Relaxed structures: InGa5P6

In InGa5P6, every Ga atom was replaced by B or Al. Each began in the structure of InGa5P6, and the atoms and the lattice relaxed within its symmetry.

InGa5P6 (Cm), relaxed in r2SCAN (our DFT code):
{"group": "Cm", "cell": {"a": 20.319, "b": 3.906, "c": 6.775, "beta": 109.43}, "sites": [["Ga", "2a", 0.0014, 0, 0.9989], ["Ga", "2a", 0.0018, 0.5, 0.5044], ["Ga", "2a", 0.1649, 0, 0.8288], ["Ga", "2a", 0.1651, 0.5, 0.3346], ["Ga", "2a", 0.3337, 0, 0.6669], ["In", "2a", 0.3326, 0.5, 0.165], ["P", "2a", 0.0408, 0.5, 0.2092], ["P", "2a", 0.0423, 0, 0.7075], ["P", "2a", 0.2012, 0.5, 0.035], ["P", "2a", 0.2087, 0, 0.5418], ["P", "2a", 0.3776, 0.5, 0.8629], ["P", "2a", 0.3798, 0, 0.3951]]}

InB5P6 (Cm), relaxed in r2SCAN (our DFT code):
{"group": "Cm", "cell": {"a": 17.731, "b": 3.331, "c": 5.908, "beta": 108.98}, "sites": [["B", "2a", 0.004, 0, 0.9975], ["B", "2a", 0.0052, 0.5, 0.5126], ["B", "2a", 0.1594, 0, 0.8205], ["B", "2a", 0.161, 0.5, 0.3334], ["B", "2a", 0.3392, 0, 0.6696], ["In", "2a", 0.3275, 0.5, 0.1563], ["P", "2a", 0.0403, 0.5, 0.2124], ["P", "2a", 0.0443, 0, 0.706], ["P", "2a", 0.1863, 0.5, 0.0216], ["P", "2a", 0.2079, 0, 0.5393], ["P", "2a", 0.384, 0.5, 0.8475], ["P", "2a", 0.3909, 0, 0.4335]]}

InB5P6 (Cm), relaxed in PBE (Quantum ESPRESSO):
{"group": "Cm", "cell": {"a": 17.786, "b": 3.325, "c": 5.926, "beta": 108.91}, "sites": [["B", "2a", 0.0043, 0, 0.9975], ["B", "2a", 0.0055, 0.5, 0.5127], ["B", "2a", 0.1594, 0, 0.8199], ["B", "2a", 0.1609, 0.5, 0.3336], ["B", "2a", 0.3391, 0, 0.67], ["In", "2a", 0.327, 0.5, 0.1545], ["P", "2a", 0.0404, 0.5, 0.2125], ["P", "2a", 0.0444, 0, 0.7063], ["P", "2a", 0.1855, 0.5, 0.0211], ["P", "2a", 0.2077, 0, 0.5392], ["P", "2a", 0.3845, 0.5, 0.8468], ["P", "2a", 0.3915, 0, 0.4359]]}

InAl5P6 (Cm), relaxed in r2SCAN (our DFT code) (doubtful):
{"group": "Cm", "cell": {"a": 20.384, "b": 3.922, "c": 6.793, "beta": 109.46}, "sites": [["Al", "2a", 0.0013, 0, 0.0036], ["Al", "2a", 0.0019, 0.5, 0.4999], ["Al", "2a", 0.1651, 0, 0.5008], ["Al", "2a", 0.1652, 0.5, 0.9958], ["Al", "2a", 0.3334, 0, 0.9997], ["In", "2a", 0.3328, 0.5, 0.5004], ["P", "2a", 0.0409, 0.5, 0.8731], ["P", "2a", 0.0422, 0, 0.3769], ["P", "2a", 0.2012, 0.5, 0.3673], ["P", "2a", 0.2085, 0, 0.8754], ["P", "2a", 0.3775, 0.5, 0.8931], ["P", "2a", 0.3799, 0, 0.3639]]}

InAl5P6 (Cm), relaxed in PBE (Quantum ESPRESSO):
{"group": "Cm", "cell": {"a": 20.493, "b": 3.944, "c": 6.829, "beta": 109.46}, "sites": [["Al", "2a", 0.0014, 0, 0.0037], ["Al", "2a", 0.002, 0.5, 0.4999], ["Al", "2a", 0.165, 0, 0.501], ["Al", "2a", 0.1652, 0.5, 0.9957], ["Al", "2a", 0.3334, 0, 0.9996], ["In", "2a", 0.3327, 0.5, 0.5002], ["P", "2a", 0.0409, 0.5, 0.8731], ["P", "2a", 0.0422, 0, 0.377], ["P", "2a", 0.201, 0.5, 0.3671], ["P", "2a", 0.2086, 0, 0.8755], ["P", "2a", 0.3776, 0.5, 0.8935], ["P", "2a", 0.38, 0, 0.3636]]}

InAl5P6 (Cm), held on the lattice of InGa5P6, relaxed in r2SCAN (our DFT code):
{"group": "Cm", "cell": {"a": 20.32, "b": 3.906, "c": 6.776, "beta": 109.43}, "sites": [["Al", "2a", 0.1666, 0.5, 0.3329], ["Al", "2a", 0.3348, 0, 0.6653], ["Al", "2a", 0.3349, 0.5, 0.1708], ["Al", "2a", 0.4981, 0, 0.4961], ["Al", "2a", 0.4986, 0.5, 0.0009], ["In", "2a", 0.1673, 0, 0.8351], ["P", "2a", 0.1201, 0.5, 0.604], ["P", "2a", 0.1224, 0, 0.138], ["P", "2a", 0.2914, 0.5, 0.4583], ["P", "2a", 0.2989, 0, 0.9649], ["P", "2a", 0.4578, 0.5, 0.2924], ["P", "2a", 0.4591, 0, 0.7913]]}

InAl5P6 (Cm), held on the lattice of InGa5P6, relaxed in PBE (Quantum ESPRESSO):
{"group": "Cm", "cell": {"a": 20.498, "b": 3.942, "c": 6.835, "beta": 109.44}, "sites": [["Al", "2a", 0.1666, 0.5, 0.3328], ["Al", "2a", 0.3348, 0, 0.6654], ["Al", "2a", 0.335, 0.5, 0.171], ["Al", "2a", 0.498, 0, 0.4959], ["Al", "2a", 0.4986, 0.5, 0.001], ["In", "2a", 0.1673, 0, 0.8348], ["P", "2a", 0.12, 0.5, 0.6035], ["P", "2a", 0.1224, 0, 0.1382], ["P", "2a", 0.2914, 0.5, 0.4584], ["P", "2a", 0.299, 0, 0.9652], ["P", "2a", 0.4578, 0.5, 0.2925], ["P", "2a", 0.4591, 0, 0.7913]]}
